Crystal record: Ba3SrBi2O (Immm)

This crystal was built from Ba4Bi2O (I4/mmm) by replacing 25% of the Ba by Sr in an ordered pattern.

Structure relaxed by HSE06 in our DFT code. Relaxed separately: r2SCAN (our DFT code), the hybrid HSE12+SOC (our DFT code) and the machine-learned potential MACE-MPA-0.

Computing times, on virtual CPUs of a shared AMD EPYC server
Method | k-points | One run
HSE06 (our DFT code) | 5×5×5 | 58 s on 4 CPUs
r2SCAN (our DFT code) | 5×5×5 | 66 s on 1 CPU
r2SCAN+rVV10 (our DFT code) | 5×5×5 | 28 s on 1 CPU
HSE12+SOC (our DFT code) | 3×3×3 | 2.3 min on 4 CPUs
MACE-MPA-0 | n/a | under 1 s on 1 CPU
One run is the wall time to compute the 7-atom cell from scratch, at fixed geometry with those k-points, plus any analysis of its bands, orbitals and charges, which differs between methods. Semilocal runs correct the energies, forces and stresses of HSE12+SOC (our DFT code) for a coarse k-mesh, and a single run's time leaves them out.

HSE12 is a refit of the screened hybrid HSE06, with more exact exchange.

The crystal is orthorhombic (Immm). Its primitive cell in extended XYZ format, in Å:
7
Lattice="0 -5.1747 0 -5.2486 0 0 2.6243 -2.5874 -9.2217" pbc="T T T"
O 0 0 0
Sr 0 -2.587 0
Ba -2.624 0 0
Ba -2.624 -2.587 -6.125
Ba 0 -5.175 -3.097
Bi -2.624 -2.587 -2.515
Bi 0 -5.175 -6.707

Property | Method and value
Band gap (eV) | HSE06 gives 0.94, r2SCAN gives 0.77, HSE12+SOC gives 0.64
Formation energy (eV/atom) | HSE06 gives −1.613, r2SCAN gives −1.717, MACE-MPA-0 gives −1.487
Volume per atom (Å³) | HSE06 gives 35.78, r2SCAN gives 35.97, HSE12+SOC gives 35.62, MACE-MPA-0 gives 36.55
Bulk modulus (GPa) | HSE12+SOC gives 37, MACE-MPA-0 gives 31
Harmonic-mean electron mass (m_e) | r2SCAN gives 0.202, HSE12+SOC gives 0.175
Harmonic-mean hole mass (m_e) | r2SCAN gives 0.24, HSE12+SOC gives 0.15
Shear modulus (GPa) | HSE12+SOC gives 23, MACE-MPA-0 gives 20

In HSE06 the gap is direct. PBEsol in our DFT code disagrees on the band gap, giving 0.32 eV. All-electron LDA in the program FLEUR disagrees on the band gap, giving 0.39 eV.

At 0 K, HSE06 finds it unstable, with imaginary vibration at the zone centre (down to 54i cm⁻¹).